Relaxed structures: Mg2SSe

Films of Mg2SSe with (100) faces were cut to different thicknesses. Each has the bulk's composition, and bare surfaces. Indices refer to the conventional cell of the ordered crystal (Pmmn). On the cubic axes of the simpler crystal in which S and Se aren't told apart, (100) is of the type {110}. The in-plane lattice was held at the bulk's, and all atoms relaxed.

The (100) surface of Mg2SSe (Pmmn), 3.8 Å film, relaxed in r2SCAN (VASP):
8
Lattice="5.3374 0 0 0 7.5424 0 0 0 14.8755" pbc="T T F"
Se 2.669 4.696 6.222
S 2.669 0.959 6.454
Mg 0 0.944 7.023
Mg 0 4.713 6.97
Mg 2.669 2.829 7.906
Mg 2.669 6.598 7.852
S 0 6.584 8.421
Se 0 2.847 8.654

The (100) surface of Mg2SSe (Pmmn), 3.8 Å film, relaxed in PBEsol (VASP):
8
Lattice="5.3218 0 0 0 7.5215 0 0 0 14.8755" pbc="T T F"
Se 2.661 4.683 6.207
S 2.661 0.956 6.443
Mg 0 0.943 7.016
Mg 0 4.699 6.965
Mg 2.661 2.823 7.911
Mg 2.661 6.578 7.86
S 0 6.565 8.433
Se 0 2.839 8.668

The (100) surface of Mg2SSe (Pmmn), 5.6 Å film, relaxed in r2SCAN (VASP):
12
Lattice="5.3374 0 0 0 7.5424 0 0 0 16.7511" pbc="T T F"
Se 2.669 4.723 6.405
S 2.669 0.924 6.539
Mg 0 0.891 6.695
Mg 0 4.781 6.67
Mg 2.669 2.744 8.376
Se 0 2.838 8.376
S 0 6.606 8.376
Mg 2.669 6.663 8.376
Mg 0 0.891 10.056
Mg 0 4.781 10.081
S 2.669 0.924 10.213
Se 2.669 4.723 10.346

The (100) surface of Mg2SSe (Pmmn), 5.6 Å film, relaxed in PBEsol (VASP):
12
Lattice="5.3218 0 0 0 7.5215 0 0 0 16.7511" pbc="T T F"
Se 2.661 4.705 6.409
S 2.661 0.919 6.537
Mg 0 0.888 6.685
Mg 0 4.775 6.658
Mg 2.661 2.735 8.376
Se 0 2.834 8.376
S 0 6.589 8.376
Mg 2.661 6.641 8.376
Mg 0 0.888 10.066
Mg 0 4.775 10.093
S 2.661 0.919 10.214
Se 2.661 4.705 10.343

The (100) surface of Mg2SSe (Pmmn), 7.5 Å film, relaxed in r2SCAN (VASP):
16
Lattice="5.3374 0 0 0 7.5424 0 0 0 18.6266" pbc="T T F"
Se 2.669 4.76 6.289
S 2.669 0.931 6.443
Mg 0 0.9 6.801
Mg 0 4.787 6.825
Mg 2.669 2.803 8.007
Mg 2.669 6.665 8.107
Se 0 2.827 8.441
S 0 6.63 8.402
S 2.669 0.912 10.224
Se 2.669 4.716 10.185
Mg 0 0.877 10.519
Mg 0 4.739 10.62
Mg 2.669 2.755 11.801
Mg 2.669 6.642 11.825
S 0 6.612 12.184
Se 0 2.782 12.338

The (100) surface of Mg2SSe (Pmmn), 7.5 Å film, relaxed in PBEsol (VASP):
16
Lattice="5.3218 0 0 0 7.5215 0 0 0 18.6266" pbc="T T F"
Se 2.661 4.738 6.295
S 2.661 0.92 6.438
Mg 0 0.892 6.804
Mg 0 4.77 6.833
Mg 2.661 2.78 8.024
Mg 2.661 6.644 8.117
S 0 6.608 8.428
Se 0 2.814 8.465
S 2.661 0.914 10.199
Se 2.661 4.707 10.161
Mg 0 0.877 10.51
Mg 0 4.742 10.602
Mg 2.661 2.752 11.793
Mg 2.661 6.63 11.822
S 0 6.602 12.188
Se 0 2.783 12.331

The (100) surface of Mg2SSe (Pmmn), 9.4 Å film, relaxed in r2SCAN (VASP):
20
Lattice="5.3374 0 0 0 7.5424 0 0 0 20.5021" pbc="T T F"
Se 2.669 4.73 6.36
S 2.669 0.92 6.508
Mg 0 0.896 6.742
Mg 0 4.769 6.736
Mg 2.669 2.76 8.202
Mg 2.669 6.661 8.244
Se 0 2.824 8.392
S 0 6.613 8.375
Mg 0 0.856 10.251
S 2.669 0.91 10.251
Se 2.669 4.732 10.251
Mg 0 4.817 10.251
Se 0 2.824 12.11
S 0 6.613 12.127
Mg 2.669 2.76 12.3
Mg 2.669 6.661 12.259
Mg 0 0.896 13.76
Mg 0 4.769 13.766
S 2.669 0.92 13.994
Se 2.669 4.73 14.143

The (100) surface of Mg2SSe (Pmmn), 9.4 Å film, relaxed in PBEsol (VASP):
20
Lattice="5.3218 0 0 0 7.5215 0 0 0 20.5021" pbc="T T F"
Se 2.661 4.713 6.37
S 2.661 0.918 6.509
Mg 0 0.898 6.737
Mg 0 4.755 6.735
Mg 2.661 2.747 8.219
Mg 2.661 6.642 8.251
Se 0 2.818 8.409
S 0 6.597 8.38
Mg 0 0.848 10.251
S 2.661 0.908 10.251
Se 2.661 4.715 10.251
Mg 0 4.814 10.251
Se 0 2.818 12.093
S 0 6.597 12.122
Mg 2.661 2.747 12.284
Mg 2.661 6.642 12.251
Mg 0 0.898 13.765
Mg 0 4.755 13.767
S 2.661 0.918 13.993
Se 2.661 4.713 14.132
